Relaxed structures: Si6CSn4Ge

In Si6CSn4Ge, one Sn atom in 12 (site 2 of 4) was replaced by As or Sb. All runs used one cell of 36 atoms, in which the atoms and the lattice relaxed.

As substituting for Sn (site 2 of 4) in Si6CSn4Ge (P1), 1 in 12, relaxed in r2SCAN:
36
Lattice="3.7649 -2.7586 7.5834 -2.4588 5.6733 7.6157 -6.2683 -8.4652 -0.0734" pbc="T T T"
Si -0.726 -2.071 2.231
Sn -5.061 -8.886 2.573
Si -2.778 -4.318 3.278
C -1.245 -3.199 3.78
C -1.174 2.382 3.884
Si -5.927 -7.22 4.306
Sn -3.692 -6.064 4.912
Sn -3.691 -0.443 4.893
Si -1.762 -7.717 5.303
Si -1.725 -2.041 5.335
Si -1.675 3.588 5.384
Ge -0.096 -6.068 6.042
Ge -6.249 -3.266 6.078
Ge -0.022 -0.478 6.153
Si -4.438 1.013 6.824
Si -4.402 -4.659 6.89
Si 1.807 -1.92 7.042
Sn -2.511 -8.879 7.553
Sn -2.438 -3.218 7.573
Sn -2.508 2.44 7.579
Si -0.542 -4.81 8.052
Si -6.838 -2.025 8.062
Si -0.662 0.797 8.107
Sn -4.944 -0.408 8.941
Sn -5.014 -6.093 8.965
As 1.246 -3.235 9.04
Si -3.15 -7.739 9.831
Si -3.145 -2.11 9.86
Sn -1.258 -6.021 10.172
Sn -1.231 -0.432 10.239
Si -5.294 -4.311 10.914
Si 1.074 -1.472 10.875
C -3.725 -3.228 11.394
Si -2.184 -4.345 11.875
Si -2.179 1.308 11.891
Sn 0.064 2.402 12.624

As substituting for Sn (site 2 of 4) in Si6CSn4Ge (P1), 1 in 12, relaxed in PBEsol:
36
Lattice="3.7538 -2.7438 7.5614 -2.4292 5.6681 7.5917 -6.232 -8.4485 -0.0925" pbc="T T T"
Si -0.726 -2.059 2.228
Sn -5.034 -8.859 2.546
Si -2.752 -4.291 3.259
C -1.232 -3.183 3.762
C -1.154 2.385 3.884
Si -5.882 -7.19 4.275
Sn -3.655 -6.046 4.879
Sn -3.656 -0.438 4.86
Si -1.748 -7.71 5.262
Si -1.702 -2.036 5.3
Si -1.644 3.585 5.362
Ge -0.097 -6.054 5.99
Ge -6.183 -3.259 6.029
Ge 0.001 -0.482 6.114
Si -4.401 1.021 6.788
Si -4.354 -4.654 6.87
Si 1.808 -1.925 7.035
Sn -2.487 -8.849 7.519
Sn -2.402 -3.192 7.547
Sn -2.484 2.458 7.557
Si -0.51 -4.797 8.006
Si -6.77 -2.018 8.011
Si -0.657 0.787 8.065
Sn -4.993 -6.086 8.938
Sn -4.899 -0.392 8.91
As 1.233 -3.226 9.032
Si -3.12 -7.719 9.797
Si -3.111 -2.099 9.832
Sn -1.241 -5.995 10.124
Sn -1.204 -0.422 10.213
Si 1.1 -1.443 10.839
Si -5.25 -4.286 10.869
C -3.691 -3.217 11.344
Si -2.153 -4.314 11.819
Si -2.152 1.33 11.841
Sn 0.086 2.403 12.588

Sb substituting for Sn (site 2 of 4) in Si6CSn4Ge (P1), 1 in 12, relaxed in r2SCAN:
36
Lattice="3.762 -2.7975 7.6536 -2.4995 5.6414 7.6662 -6.2751 -8.4491 -0.0188" pbc="T T T"
Si -0.653 -2.181 2.324
Sn -5.056 -8.886 2.657
Si -2.786 -4.343 3.346
C -1.239 -3.252 3.881
C -1.214 2.373 3.906
Si -5.968 -7.213 4.379
Sn -3.71 -6.079 4.991
Sn -3.717 -0.463 4.993
Si -1.75 -7.723 5.385
Si -1.733 -2.07 5.408
Si -1.712 3.563 5.428
Ge -0.064 -6.11 6.134
Ge -6.297 -3.277 6.16
Ge -0.053 -0.462 6.176
Si -4.463 0.968 6.947
Si -4.449 -4.671 6.962
Si 1.828 -1.834 6.963
Sn -2.491 -8.847 7.659
Sn -2.502 -3.215 7.652
Sn -2.514 2.406 7.651
Si -0.693 -4.91 8.136
Si -6.914 -2.062 8.163
Si -0.668 0.762 8.177
Sn -5.015 -6.104 9.058
Sb 1.249 -3.278 9.078
Sn -4.993 -0.464 9.055
Si -3.19 -7.783 9.968
Si -3.183 -2.162 9.974
Sn -1.286 -6.081 10.326
Sn -1.29 -0.45 10.323
Si -5.31 -4.339 11.012
Si 0.985 -1.481 11.054
C -3.748 -3.262 11.525
Si -2.218 -4.388 12.02
Si -2.21 1.243 12.039
Sn 0.052 2.362 12.676

Sb substituting for Sn (site 2 of 4) in Si6CSn4Ge (P1), 1 in 12, relaxed in PBEsol:
36
Lattice="3.7445 -2.7837 7.6398 -2.4827 5.6198 7.652 -6.239 -8.4123 -0.0241" pbc="T T T"
Si -0.647 -2.175 2.33
Sn -5.029 -8.839 2.649
Si -2.765 -4.313 3.334
C -1.232 -3.236 3.873
C -1.207 2.362 3.901
Si -5.932 -7.169 4.366
Sn -3.68 -6.048 4.974
Sn -3.689 -0.46 4.98
Si -1.74 -7.697 5.362
Si -1.717 -2.067 5.384
Si -1.696 3.541 5.405
Ge -0.058 -6.086 6.102
Ge -6.246 -3.269 6.126
Ge -0.04 -0.466 6.147
Si -4.433 0.963 6.937
Si -4.41 -4.657 6.957
Si 1.83 -1.833 6.959
Sn -2.467 -8.788 7.648
Sn -2.481 -3.172 7.642
Sn -2.496 2.418 7.638
Si -0.694 -4.896 8.108
Si -6.873 -2.065 8.13
Si -0.669 0.747 8.147
Sn -4.994 -6.084 9.048
Sn -4.968 -0.464 9.044
Sb 1.234 -3.271 9.071
Si -3.169 -7.752 9.96
Si -3.164 -2.156 9.971
Sn -1.278 -6.046 10.307
Sn -1.284 -0.438 10.306
Si -5.276 -4.309 10.989
Si 0.982 -1.463 11.034
C -3.725 -3.247 11.506
Si -2.201 -4.354 11.995
Si -2.196 1.254 12.013
Sn 0.062 2.354 12.649
